Relaxed structures: Hf2S

In Hf2S, one Hf atom in 16 was replaced by Fe or Pd. All runs used one cell of 24 atoms, in which the atoms and the lattice relaxed.

Fe substituting for Hf in Hf2S (P63/mmc), 1 in 16, spin-polarized, relaxed in r2SCAN:
{"group": "P3m1", "cell": {"a": 6.725, "c": 11.723}, "sites": [["Fe", "1a", 0, 0, 0.0911], ["Hf", "1a", 0, 0, 0.3992], ["Hf", "1c", "2/3", "1/3", 0.6005], ["Hf", "1c", "2/3", "1/3", 0.8979], ["Hf", "3d", 0.1639, 0.3278, 0.9027], ["Hf", "3d", 0.1671, 0.3341, 0.6001], ["Hf", "3d", 0.5008, 0.0017, 0.3993], ["Hf", "3d", 0.5028, 0.0056, 0.1], ["S", "1b", "1/3", "2/3", 0.2484], ["S", "1b", "1/3", "2/3", 0.753], ["S", "3d", 0.3315, 0.1657, 0.7506], ["S", "3d", 0.3318, 0.1659, 0.2506]]}

Fe substituting for Hf in Hf2S (P63/mmc), 1 in 16, spin-polarized, relaxed in PBEsol:
{"group": "P3m1", "cell": {"a": 6.643, "c": 11.629}, "sites": [["Fe", "1a", 0, 0, 0.0989], ["Hf", "1a", 0, 0, 0.399], ["Hf", "1c", "2/3", "1/3", 0.6013], ["Hf", "1c", "2/3", "1/3", 0.896], ["Hf", "3d", 0.1621, 0.3243, 0.9031], ["Hf", "3d", 0.1676, 0.3353, 0.601], ["Hf", "3d", 0.501, 0.0021, 0.3973], ["Hf", "3d", 0.5034, 0.0068, 0.1006], ["S", "1b", "1/3", "2/3", 0.2481], ["S", "1b", "1/3", "2/3", 0.7545], ["S", "3d", 0.328, 0.164, 0.2482], ["S", "3d", 0.3308, 0.1654, 0.7505]]}

Fe substituting for Hf in Hf2S (P63/mmc), 1 in 16, spin-polarized, relaxed in HSE06:
{"group": "P3m1", "cell": {"a": 6.724, "c": 11.783}, "sites": [["Fe", "1a", 0, 0, 0.0997], ["Hf", "1a", 0, 0, 0.3988], ["Hf", "1c", "2/3", "1/3", 0.6003], ["Hf", "1c", "2/3", "1/3", 0.8974], ["Hf", "3d", 0.164, 0.3281, 0.9002], ["Hf", "3d", 0.167, 0.3341, 0.6], ["Hf", "3d", 0.5007, 0.0015, 0.3998], ["Hf", "3d", 0.5028, 0.0056, 0.0991], ["S", "1b", "1/3", "2/3", 0.2482], ["S", "1b", "1/3", "2/3", 0.7515], ["S", "3d", 0.3311, 0.1656, 0.7498], ["S", "3d", 0.3353, 0.1677, 0.2523]]}

Pd substituting for Hf in Hf2S (P63/mmc), 1 in 16, relaxed in r2SCAN:
{"group": "P3m1", "cell": {"a": 6.741, "c": 11.771}, "sites": [["Hf", "1a", 0, 0, 0.3983], ["Hf", "1c", "2/3", "1/3", 0.602], ["Hf", "1c", "2/3", "1/3", 0.8984], ["Hf", "3d", 0.166, 0.3319, 0.9023], ["Hf", "3d", 0.1665, 0.3331, 0.601], ["Hf", "3d", 0.5014, 0.0028, 0.4012], ["Hf", "3d", 0.5045, 0.009, 0.1006], ["Pd", "1a", 0, 0, 0.0649], ["S", "1b", "1/3", "2/3", 0.248], ["S", "1b", "1/3", "2/3", 0.7509], ["S", "3d", 0.3315, 0.1658, 0.7514], ["S", "3d", 0.3378, 0.1689, 0.2561]]}

Pd substituting for Hf in Hf2S (P63/mmc), 1 in 16, relaxed in PBEsol:
{"group": "P3m1", "cell": {"a": 6.656, "c": 11.699}, "sites": [["Hf", "1a", 0, 0, 0.3984], ["Hf", "1c", "2/3", "1/3", 0.6025], ["Hf", "1c", "2/3", "1/3", 0.8967], ["Hf", "3d", 0.1649, 0.3298, 0.9012], ["Hf", "3d", 0.1669, 0.3337, 0.6019], ["Hf", "3d", 0.5011, 0.0022, 0.3999], ["Hf", "3d", 0.5055, 0.0109, 0.1016], ["Pd", "1a", 0, 0, 0.0718], ["S", "1b", "1/3", "2/3", 0.2473], ["S", "1b", "1/3", "2/3", 0.7516], ["S", "3d", 0.3314, 0.1657, 0.7511], ["S", "3d", 0.3365, 0.1682, 0.2549]]}

Pd substituting for Hf in Hf2S (P63/mmc), 1 in 16, relaxed in HSE06:
{"group": "P3m1", "cell": {"a": 6.737, "c": 11.793}, "sites": [["Hf", "1a", 0, 0, 0.3979], ["Hf", "1c", "2/3", "1/3", 0.6023], ["Hf", "1c", "2/3", "1/3", 0.8978], ["Hf", "3d", 0.1654, 0.3309, 0.9021], ["Hf", "3d", 0.1666, 0.3331, 0.6012], ["Hf", "3d", 0.5016, 0.0031, 0.4011], ["Hf", "3d", 0.5042, 0.0085, 0.1004], ["Pd", "1a", 0, 0, 0.067], ["S", "1b", "1/3", "2/3", 0.248], ["S", "1b", "1/3", "2/3", 0.751], ["S", "3d", 0.3312, 0.1656, 0.7513], ["S", "3d", 0.3382, 0.1691, 0.2561]]}
